Relaxed structures: Ba2ZrO4

In Ba2ZrO4, one Zr atom in 5 was replaced by Sb, Hf or Bi. All runs used one cell of 35 atoms, in which the atoms and the lattice relaxed.

Ba2ZrO4 (I4/mmm), relaxed in PBEsol (VASP):
{"group": "I4/mmm", "cell": {"a": 4.181, "c": 13.437}, "sites": [["Ba", "4e", 0, 0, 0.3532], ["O", "4c", 0, 0.5, 0], ["O", "4e", 0, 0, 0.1572], ["Zr", "2a", 0, 0, 0]]}

Sb substituting for Zr in Ba2ZrO4 (I4/mmm), 1 in 5, spin-polarized, relaxed in PBEsol (VASP):
{"group": "I4/m", "cell": {"a": 9.378, "c": 13.432}, "sites": [["Ba", "4e", 0, 0, 0.3536], ["Ba", "16i", 0.1, 0.3004, 0.1467], ["O", "4c", 0, 0.5, 0], ["O", "4e", 0, 0, 0.1605], ["O", "8h", 0.1004, 0.8007, 0.5], ["O", "8h", 0.102, 0.7964, 0], ["O", "16i", 0.097, 0.2997, 0.3426], ["Sb", "2a", 0, 0, 0], ["Zr", "8h", 0.0983, 0.2996, 0.5]]}

Hf substituting for Zr in Ba2ZrO4 (I4/mmm), 1 in 5, relaxed in PBEsol (VASP):
{"group": "I4/m", "cell": {"a": 9.331, "c": 13.439}, "sites": [["Ba", "4e", 0, 0, 0.3528], ["Ba", "16i", 0.0999, 0.2997, 0.1468], ["Hf", "2a", 0, 0, 0], ["O", "4c", 0, 0.5, 0], ["O", "4e", 0, 0, 0.1559], ["O", "8h", 0.0994, 0.8015, 0], ["O", "8h", 0.0996, 0.7998, 0.5], ["O", "16i", 0.1009, 0.2998, 0.3429], ["Zr", "8h", 0.1008, 0.3001, 0.5]]}

Bi substituting for Zr in Ba2ZrO4 (I4/mmm), 1 in 5, spin-polarized, relaxed in PBEsol (VASP):
{"group": "I4/m", "cell": {"a": 9.443, "c": 13.424}, "sites": [["Ba", "4e", 0, 0, 0.355], ["Ba", "16i", 0.1002, 0.3026, 0.1468], ["Bi", "2a", 0, 0, 0], ["O", "4c", 0, 0.5, 0], ["O", "4e", 0, 0, 0.1657], ["O", "8h", 0.1015, 0.802, 0.5], ["O", "8h", 0.1049, 0.791, 0], ["O", "16i", 0.0926, 0.3007, 0.3424], ["Zr", "8h", 0.0958, 0.2991, 0.5]]}
